Relaxed structures: La4Ga2O

In La4Ga2O, every Ga atom was replaced by Al or In. Each began in the structure of La4Ga2O, and the atoms and the lattice relaxed within its symmetry.

La4Ga2O (I4/mmm), relaxed in r2SCAN:
{"group": "I4/mmm", "cell": {"a": 4.865, "c": 16.453}, "sites": [["Ga", "4e", 0, 0, 0.3661], ["La", "4c", 0, 0.5, 0], ["La", "4e", 0, 0, 0.1801], ["O", "2a", 0, 0, 0]]}

La4Ga2O (I4/mmm), relaxed in HSE06:
{"group": "I4/mmm", "cell": {"a": 4.846, "c": 16.64}, "sites": [["Ga", "4e", 0, 0, 0.3659], ["La", "4c", 0, 0.5, 0], ["La", "4e", 0, 0, 0.1804], ["O", "2a", 0, 0, 0]]}

La4Al2O (I4/mmm), held on the lattice of La4Ga2O, relaxed in r2SCAN:
{"group": "I4/mmm", "cell": {"a": 4.864, "c": 16.457}, "sites": [["Al", "4e", 0, 0, 0.3657], ["La", "4c", 0, 0.5, 0], ["La", "4e", 0, 0, 0.1752], ["O", "2a", 0, 0, 0]]}

La4Al2O (I4/mmm), held on the lattice of La4Ga2O, relaxed in HSE06:
{"group": "I4/mmm", "cell": {"a": 4.846, "c": 16.641}, "sites": [["Al", "4e", 0, 0, 0.3658], ["La", "4c", 0, 0.5, 0], ["La", "4e", 0, 0, 0.1766], ["O", "2a", 0, 0, 0]]}
